Relaxed structures: Cu2Se

In Cu2Se, every Cu atom was replaced by Ag or In. Each began in the structure of Cu2Se, and the atoms and the lattice relaxed within its symmetry.

Cu2Se (Pn-3m), relaxed in r2SCAN (VASP):
{"group": "Pn-3m", "origin": 2, "cell": {"a": 5.177}, "sites": [["Cu", "4c", 0, 0, 0.5], ["Se", "2a", 0.25, 0.25, 0.25]]}

Cu2Se (Pn-3m), relaxed in PBEsol (GPAW):
{"group": "Pn-3m", "origin": 2, "cell": {"a": 5.161}, "sites": [["Cu", "4c", 0, 0, 0.5], ["Se", "2a", 0.25, 0.25, 0.25]]}

Cu2Se (Pn-3m), relaxed in SOGGA11 (VASP):
{"group": "Pn-3m", "origin": 2, "cell": {"a": 5.301}, "sites": [["Cu", "4c", 0, 0, 0.5], ["Se", "2a", 0.25, 0.25, 0.25]]}

Cu2Se (Pn-3m), relaxed in WC (Quantum ESPRESSO):
{"group": "Pn-3m", "origin": 2, "cell": {"a": 5.132}, "sites": [["Cu", "4c", 0, 0, 0.5], ["Se", "2a", 0.25, 0.25, 0.25]]}

Cu2Se (Pn-3m), relaxed in rSCAN (GPAW):
{"group": "Pn-3m", "origin": 2, "cell": {"a": 5.176}, "sites": [["Cu", "4c", 0, 0, 0.5], ["Se", "2a", 0.25, 0.25, 0.25]]}

Ag2Se (Pn-3m), unstable to distortion according to a learned potential, relaxed in r2SCAN (VASP):
{"group": "Pn-3m", "origin": 2, "cell": {"a": 5.645}, "sites": [["Ag", "4c", 0, 0, 0.5], ["Se", "2a", 0.25, 0.25, 0.25]]}

Ag2Se (Pn-3m), unstable to distortion according to a learned potential, relaxed in SOGGA11 (VASP):
{"group": "Pn-3m", "origin": 2, "cell": {"a": 6.05}, "sites": [["Ag", "4c", 0, 0, 0.5], ["Se", "2a", 0.25, 0.25, 0.25]]}

Ag2Se (Pn-3m), unstable to distortion according to a learned potential, relaxed in WC (Quantum ESPRESSO):
{"group": "Pn-3m", "origin": 2, "cell": {"a": 5.597}, "sites": [["Ag", "4c", 0, 0, 0.5], ["Se", "2a", 0.25, 0.25, 0.25]]}

Ag2Se (Pn-3m), unstable to distortion according to a learned potential, relaxed in rSCAN (GPAW):
{"group": "Pn-3m", "origin": 2, "cell": {"a": 5.647}, "sites": [["Ag", "4c", 0, 0, 0.5], ["Se", "2a", 0.25, 0.25, 0.25]]}

Ag2Se (Pn-3m), unstable to distortion according to a learned potential, relaxed in HSE06 (VASP):
{"group": "Pn-3m", "origin": 2, "cell": {"a": 5.699}, "sites": [["Ag", "4c", 0, 0, 0.5], ["Se", "2a", 0.25, 0.25, 0.25]]}

In2Se (Pn-3m), unstable to distortion according to a learned potential, relaxed in r2SCAN (VASP):
{"group": "Pn-3m", "origin": 2, "cell": {"a": 6.757}, "sites": [["In", "4c", 0, 0, 0.5], ["Se", "2a", 0.25, 0.25, 0.25]]}

In2Se (Pn-3m), unstable to distortion according to a learned potential, relaxed in PBEsol (GPAW):
{"group": "Pn-3m", "origin": 2, "cell": {"a": 6.595}, "sites": [["In", "4c", 0, 0, 0.5], ["Se", "2a", 0.25, 0.25, 0.25]]}

In2Se (Pn-3m), unstable to distortion according to a learned potential, relaxed in SOGGA11 (VASP):
{"group": "Pn-3m", "origin": 2, "cell": {"a": 7.198}, "sites": [["In", "4c", 0, 0, 0.5], ["Se", "2a", 0.25, 0.25, 0.25]]}

In2Se (Pn-3m), unstable to distortion according to a learned potential, relaxed in WC (Quantum ESPRESSO):
{"group": "Pn-3m", "origin": 2, "cell": {"a": 6.615}, "sites": [["In", "4c", 0, 0, 0.5], ["Se", "2a", 0.25, 0.25, 0.25]]}

In2Se (Pn-3m), unstable to distortion according to a learned potential, relaxed in rSCAN (GPAW):
{"group": "Pn-3m", "origin": 2, "cell": {"a": 6.778}, "sites": [["In", "4c", 0, 0, 0.5], ["Se", "2a", 0.25, 0.25, 0.25]]}

In2Se (Pn-3m), unstable to distortion according to a learned potential, relaxed in HSE06 (VASP):
{"group": "Pn-3m", "origin": 2, "cell": {"a": 6.903}, "sites": [["In", "4c", 0, 0, 0.5], ["Se", "2a", 0.25, 0.25, 0.25]]}
